Relaxed structures: SnGe3Si3

One point defect at a time was put into SnGe3Si3: Ge vacancy (site 3 of 6); Sn vacancy (next to 2 Ge and 2 Si). The perfect cell has 28 atoms. Its lattice was held, and the atoms relaxed.

SnGe3Si3 (Imm2), relaxed in PBE (VASP):
{"group": "Imm2", "cell": {"a": 4.065, "b": 4.069, "c": 40.302}, "sites": [["Ge", "2a", 0, 0, 0.0762], ["Ge", "2a", 0, 0, 0.2124], ["Ge", "2a", 0, 0, 0.9268], ["Ge", "2b", 0, 0.5, 0.0407], ["Ge", "2b", 0, 0.5, 0.1765], ["Ge", "2b", 0, 0.5, 0.8909], ["Si", "2a", 0, 0, 0.3569], ["Si", "2a", 0, 0, 0.6425], ["Si", "2b", 0, 0.5, 0.3249], ["Si", "2b", 0, 0.5, 0.4606], ["Si", "2b", 0, 0.5, 0.6102], ["Si", "2b", 0, 0.5, 0.7461], ["Sn", "2a", 0, 0, 0.4998], ["Sn", "2a", 0, 0, 0.7854]]}

SnGe3Si3 (Imm2), relaxed in LDA (CP2K):
{"group": "Imm2", "cell": {"a": 3.975, "b": 3.978, "c": 39.327}, "sites": [["Ge", "2a", 0, 0, 0.0756], ["Ge", "2a", 0, 0, 0.2122], ["Ge", "2a", 0, 0, 0.927], ["Ge", "2b", 0, 0.5, 0.0404], ["Ge", "2b", 0, 0.5, 0.1767], ["Ge", "2b", 0, 0.5, 0.8914], ["Si", "2a", 0, 0, 0.3573], ["Si", "2a", 0, 0, 0.6425], ["Si", "2b", 0, 0.5, 0.3247], ["Si", "2b", 0, 0.5, 0.4609], ["Si", "2b", 0, 0.5, 0.6098], ["Si", "2b", 0, 0.5, 0.7461], ["Sn", "2a", 0, 0, 0.5001], ["Sn", "2a", 0, 0, 0.7853]]}

A neutral Ge vacancy (site 3 of 6) in SnGe3Si3 (Imm2), 28-atom cell, relaxed in PBE (VASP):
27
Lattice="-4.069 4.0652 0 -4.069 -4.0652 0 2.0345 2.0326 20.1511" pbc="T T T"
Sn -2.144 -2.049 0.067
Sn -2.146 2.047 0.067
Ge -2.219 -0.001 1.745
Ge -6.35 -0.001 1.794
Ge -4.28 -0.003 3.167
Ge -0.274 -0.002 3.298
Si -4.385 -1.957 4.661
Si -4.385 1.951 4.661
Si -2.375 -2.112 5.995
Si -2.375 2.107 5.994
Ge -1.826 -0.002 7.116
Ge -3.35 4.062 7.669
Ge -3.383 -0.002 9.026
Si -3.869 -2.255 9.64
Si -3.869 2.251 9.64
Sn -1.847 2.011 11.32
Sn -5.917 2.053 11.322
Si -1.984 0.001 12.984
Si -1.95 4.063 12.97
Si -4.026 0.001 14.312
Si -4.023 4.064 14.293
Ge -4.074 2.036 15.716
Ge 0.001 2.028 15.712
Ge -2.064 -2.032 17.206
Ge -2.057 2.03 17.192
Si -2.122 0.008 18.596
Si -2.121 4.055 18.593

A neutral Ge vacancy (site 3 of 6) in SnGe3Si3 (Imm2), 28-atom cell, relaxed in LDA (CP2K):
27
Lattice="-3.9776 3.9748 0 -3.9776 -3.9748 0 1.9888 1.9874 19.6636" pbc="T T T"
Sn -2.094 -2.005 0.076
Sn -2.095 2.001 0.078
Ge -6.193 -0.001 1.741
Ge -2.152 -0.002 1.689
Ge -4.162 -0.001 3.065
Ge -0.253 -0.001 3.201
Si -4.263 -1.908 4.53
Si -4.263 1.905 4.53
Si -2.298 -2.077 5.856
Si -2.298 2.075 5.855
Ge -1.778 0 6.952
Ge -3.272 3.974 7.509
Ge -3.354 -0.001 8.759
Si -3.798 -2.204 9.41
Si -3.8 2.202 9.41
Sn -5.799 2.003 11.043
Sn -1.821 1.969 11.04
Si -1.912 3.972 12.649
Si -1.951 0 12.656
Si -3.941 -0.001 13.982
Si -3.941 3.972 13.957
Ge -3.992 1.991 15.355
Ge -0.008 1.98 15.351
Ge -2.025 -1.988 16.797
Ge -2.018 1.985 16.782
Si -2.075 0.008 18.161
Si -2.072 3.964 18.16

A neutral Sn vacancy (next to 2 Ge and 2 Si) in SnGe3Si3 (Imm2), 28-atom cell, relaxed in PBE (VASP):
27
Lattice="-4.069 4.0652 0 -4.069 -4.0652 0 2.0345 2.0326 20.1511" pbc="T T T"
Sn -2.034 2.033 0.084
Ge -2.034 -0.344 1.504
Ge -6.104 0.344 1.504
Ge -4.069 0 2.97
Ge 0 0 2.971
Si -4.11 -2.033 4.372
Si -4.027 2.033 4.372
Si -2.034 -2.033 5.662
Si -2.034 2.033 5.718
Ge -6.103 0.014 7.073
Ge -2.034 -0.014 7.073
Ge -4.069 0 8.538
Ge 0 0 8.538
Si -4.074 -2.032 9.91
Si -4.064 2.032 9.91
Sn -2.034 -2.033 11.51
Sn -2.034 2.033 11.519
Si -2.031 -0.002 13.127
Si -2.038 4.067 13.127
Si -4.069 0 14.428
Si 0 0 14.434
Ge -4.068 2.019 15.822
Ge -0.001 2.046 15.822
Ge -2.034 -2.033 17.313
Ge -2.034 2.033 17.314
Si -1.926 0 18.678
Si -2.143 4.066 18.678

A neutral Sn vacancy (next to 2 Ge and 2 Si) in SnGe3Si3 (Imm2), 28-atom cell, relaxed in LDA (CP2K):
27
Lattice="-3.9776 3.9748 0 -3.9776 -3.9748 0 1.9888 1.9874 19.6636" pbc="T T T"
Sn -1.989 1.987 0.049
Ge -1.988 -0.325 1.426
Ge -5.967 0.325 1.426
Ge -3.978 0 2.851
Ge 0 0 2.852
Si -4.021 -1.987 4.231
Si -3.934 1.987 4.231
Si -1.989 -1.987 5.51
Si -1.989 1.987 5.573
Ge -5.967 0.015 6.903
Ge -1.988 -0.015 6.903
Ge -3.978 0 8.322
Ge 0 0 8.326
Si -3.983 -1.985 9.674
Si -3.972 1.985 9.674
Sn -1.989 -1.987 11.234
Sn -1.989 1.987 11.244
Si -1.979 -0.002 12.814
Si -1.998 3.977 12.814
Si -3.978 0 14.095
Si 0 0 14.127
Ge -3.977 1.96 15.478
Ge -0.001 2.015 15.478
Ge -1.989 -1.987 16.924
Ge -1.989 1.987 16.925
Si -1.806 0 18.275
Si -2.172 3.975 18.275
